LuScIn2N4 (R-3m)

LuScIn2N4 was modelled from YScIn2N4 (R-3m; itself made from ScN by substitution) by replacing Y by Lu.

r2SCAN: meta-GGA DFT (VASP), gave the structure
HSE06: hybrid DFT (VASP), at the r2SCAN geometry
PBEsol: plane-wave DFT (VASP), relaxed for itself

Computing times, on virtual CPUs of a shared AMD EPYC server
Method | k-points | One run
r2SCAN (VASP) | 9×9×9 | 4.6 min on 2 CPUs
PBEsol (VASP) | 9×9×9 | 3.7 min on 1 CPU
LAK (VASP) | 9×9×9 | 8.9 min on 1 CPU
SCAN+rVV10 (VASP) | 9×9×9 | 2.5 min on 4 CPUs
DD-RSH-CAM (VASP) | 5×5×5 | 40 min on 16 CPUs
HSE06 (VASP) | 5×5×5 | 35 min on 16 CPUs
One run is the wall time to compute the 8-atom cell from scratch, at fixed geometry with those k-points, plus any analysis of its bands, orbitals and charges, which differs between methods. One run of DD-RSH-CAM (VASP) leaves out the run for its permittivity.

For the thermal conductivity, force constants were fitted to randomly displaced supercells, with k-meshes of their own, for the phonons' Boltzmann equation with three-phonon, four-phonon and isotope scattering. The crystal is perfect, ordered and at its 0 K volume, and conduction and scattering by electrons are left out. With r2SCAN or PBEsol, half of about 90 measured crystals came within a fifth and nine in ten within a factor of 2, not counting the softest and most anharmonic, for which no value is given. Heat that tunnels between modes is added, by Wigner's formula. Where no program gave Born charges under r2SCAN, PBEsol's were used, which in eleven tests changed a value by up to 4%. A random alloy can conduct several times less than an ordered one, and tens of times less if its masses differ widely. A learned potential lacks long-range dipole forces, and is typically 10 to 25% from DFT.

Trigonal, R-3m (No. 166, hexagonal axes), with a = 3.315 Å, c = 31.693 Å
N 6c (0, 0, 0.1276), 6c (0, 0, 0.3755)
Sc 3b (0, 0, 1/2)
Lu 3a (0, 0, 0)
In 6c (0, 0, 0.2485)

At 0 K, r2SCAN finds no imaginary vibration at the zone centre.

Property | r2SCAN | HSE06 | PBEsol
Band gap (eV) | 2.20 | 2.86 | 1.73
Formation energy (eV/atom) | −1.031 | n/a | −0.912
Volume per atom (Å³) | 12.57 | n/a | 12.37
Mean lattice thermal conductivity at 300 K (W/(m K)) | 9.56 | n/a | 8.37

In r2SCAN the gap is direct; the valence edge is mainly N p; the conduction edge is mainly N s and In s.